Computed properties of MnCoS2 (P-4m2)

MnCoS2 was built from MnFeS2 (P-4m2) by replacing Fe by Co.

The geometry is from rev-vdW-DF2 (VASP, 500 eV cutoff) under symmetry constraints. Single-point runs followed with the hybrid HSE06+D3(BJ) (VASP). Values from r2SCAN+D3(BJ) (GPAW) follow a separate relaxation.

Computing times, on virtual CPUs of a shared Intel Xeon server
Method | k-points | One run
rev-vdW-DF2 (VASP) | 10×10×7 | not given
r2SCAN+D3(BJ) (GPAW) | 10×10×7 | 54 s on 8 CPUs
r2SCAN-L (VASP) | 10×10×7 | not given
HSE06+D3(BJ) (VASP) | 10×10×6 | not given
RPA@PBEsol (VASP) | n/a | not given
PBEsol+DMFT (w2dynamics) | 16×16×10 | not given
One run is the wall time to compute the 4-atom cell from scratch, at fixed geometry with those k-points, plus any analysis of its bands, orbitals and charges, which differs between methods. HSE06+D3(BJ) (VASP) takes its exact exchange from every second k-point along each axis. The RPA's time for a cell covers about twenty starts of its program, on the primitive cell and several k-meshes, which count as one run. DMFT's k-points and times are for primitive cells, which can have fewer atoms, and one run covers its bands and all the iterations of its loop.

The properties listed below are for a state with no moment on Co or Mn. The formation energy's elemental references include antiferromagnetic fcc Mn and the S8 molecule. The Fermi velocity is from interpolated bands, which at times puts it 10 to 20% too low. HSE06+D3(BJ) tends to make a metal's bands too wide and its moments too large, so a GGA is often nearer to measurement. The density of states is a broadened average over interpolated bands, and can be 20% or more from the value at the Fermi level itself.

data_MnCoS2
_symmetry_space_group_name_H-M 'P-4m2'
_symmetry_Int_Tables_number 115
_cell_length_a 3.584
_cell_length_b 3.584
_cell_length_c 5
_cell_angle_alpha 90
_cell_angle_beta 90
_cell_angle_gamma 90
loop_
_atom_site_label
_atom_site_fract_x
_atom_site_fract_y
_atom_site_fract_z
S1 0 0.5 0.2467
Mn1 0 0 0
Co1 0.5 0.5 0

The RPA's numerical error is about 5 meV per atom in a crystal with a clear gap and 15 in one without (40 in a magnetic metal), or at times three times that, so it doesn't resolve smaller differences. Its formation energies count from magnetic elements whose own energies can be 0.1 to 0.2 eV per atom off. In RPA@PBEsol (VASP), at the rev-vdW-DF2 geometry and so with some strain energy, this crystal's formation energy from the elements is −0.524 eV/atom.

Formation energy (eV/atom): rev-vdW-DF2 gives −0.647, r2SCAN+D3(BJ) gives −0.514
Volume per atom (Å³): rev-vdW-DF2 gives 16.06, r2SCAN+D3(BJ) gives 15.99
Density of states at E_F (states/eV per atom): rev-vdW-DF2 gives 0.69, HSE06+D3(BJ) gives 0.17, r2SCAN+D3(BJ) gives 0.56
Mean Fermi velocity (10⁵ m/s): rev-vdW-DF2 gives 2.1, HSE06+D3(BJ) gives 5.9, r2SCAN+D3(BJ) gives 2.4

It has no band gap in rev-vdW-DF2, and the states at the Fermi level are mainly Mn d and Co d. It has none in HSE06+D3(BJ) either. Dynamical mean-field theory (PBEsol+DMFT in w2dynamics; U = 7.3 eV and J = 0.88 eV on Co d; U = 6 eV and J = 0.76 eV on Mn d; a static U of 3 eV on S p) describes the paramagnet at 600 K. Such results depend on U and J, and some true Mott insulators stay metals. The paramagnet is a Fermi liquid. It has a mass enhancement of 1.9 and unscreened d moments of up to 0.9 μB.